Relaxed structures: CdSnO2

In CdSnO2, every Cd atom was replaced by Mg or Zn. Each began in the structure of CdSnO2, and the atoms and the lattice relaxed within its symmetry.

CdSnO2 (Pm), unstable to distortion according to a learned potential, relaxed in rev-vdW-DF2 (VASP):
{"group": "Pm", "cell": {"a": 3.814, "b": 3.659, "c": 5.297, "beta": 103.51}, "sites": [["Cd", "1b", 0.7458, 0.5, 0.9922], ["O", "1a", 0.828, 0, 0.2281], ["O", "1b", 0.1521, 0.5, 0.7435], ["Sn", "1a", 0.2741, 0, 0.5362]]}

MgSnO2 (Pm), relaxed in rev-vdW-DF2 (VASP):
{"group": "Pm", "cell": {"a": 3.542, "b": 3.41, "c": 5.268, "beta": 104.0}, "sites": [["Mg", "1b", 0.7466, 0.5, 0.9942], ["O", "1a", 0.8257, 0, 0.1924], ["O", "1b", 0.1582, 0.5, 0.7819], ["Sn", "1a", 0.2695, 0, 0.5315]]}

ZnSnO2 (Pm), relaxed in rev-vdW-DF2 (VASP):
{"group": "Pm", "cell": {"a": 3.53, "b": 3.417, "c": 5.213, "beta": 103.95}, "sites": [["O", "1a", 0.8131, 0, 0.193], ["O", "1b", 0.1564, 0.5, 0.7772], ["Sn", "1a", 0.2813, 0, 0.5318], ["Zn", "1b", 0.7491, 0.5, 0.998]]}

ZnSnO2 (Pm), held on the lattice of CdSnO2, relaxed in rev-vdW-DF2 (VASP):
{"group": "Pm", "cell": {"a": 3.814, "b": 3.659, "c": 5.297, "beta": 103.51}, "sites": [["O", "1a", 0.8998, 0, 0.1881], ["O", "1b", 0.983, 0.5, 0.6953], ["Sn", "1a", 0.2266, 0, 0.5777], ["Zn", "1b", 0.8906, 0.5, 0.0389]]}
